Relaxed structures: GeF2

In GeF2, every F atom was replaced by H or Cl. Each began in the structure of GeF2, and the atoms and the lattice relaxed within its symmetry.

GeF2 (P212121), relaxed in r2SCAN+rVV10 (VASP) (doubtful: two programs disagree under rev-vdW-DF2):
{"group": "P2_12_12_1", "cell": {"a": 4.405, "b": 5.104, "c": 7.945}, "sites": [["F", "4a", 0.0416, 0.5941, 0.5316], ["F", "4a", 0.0699, 0.2331, 0.2857], ["Ge", "4a", 0.2431, 0.9897, 0.6256]]}

GeF2 (P212121), relaxed in LDA (Quantum ESPRESSO):
{"group": "P2_12_12_1", "cell": {"a": 4.419, "b": 4.98, "c": 7.671}, "sites": [["F", "4a", 0.0363, 0.6071, 0.539], ["F", "4a", 0.0804, 0.226, 0.2954], ["Ge", "4a", 0.2376, 0.9951, 0.6231]]}

GeH2 (P212121), relaxed in r2SCAN+rVV10 (VASP) (doubtful: two programs disagree under rev-vdW-DF2):
{"group": "P2_12_12_1", "cell": {"a": 4.447, "b": 4.452, "c": 7.467}, "sites": [["Ge", "4a", 0.2175, 0.9642, 0.3747], ["H", "4a", 0.051, 0.3605, 0.9856], ["H", "4a", 0.1094, 0.6954, 0.2369]]}

GeH2 (P212121), relaxed in rev-vdW-DF2 (VASP) (doubtful: two programs disagree under rev-vdW-DF2):
{"group": "P2_12_12_1", "cell": {"a": 4.5, "b": 4.507, "c": 7.548}, "sites": [["Ge", "4a", 0.2187, 0.9665, 0.3746], ["H", "4a", 0.0478, 0.3597, 0.9849], ["H", "4a", 0.1083, 0.7002, 0.2354]]}

GeH2 (P212121), relaxed in LDA (Quantum ESPRESSO):
{"group": "P2_12_12_1", "cell": {"a": 4.333, "b": 4.337, "c": 7.196}, "sites": [["Ge", "4a", 0.2343, 0.0236, 0.127], ["H", "4a", 0.0348, 0.6364, 0.5244], ["H", "4a", 0.1104, 0.2946, 0.2728]]}
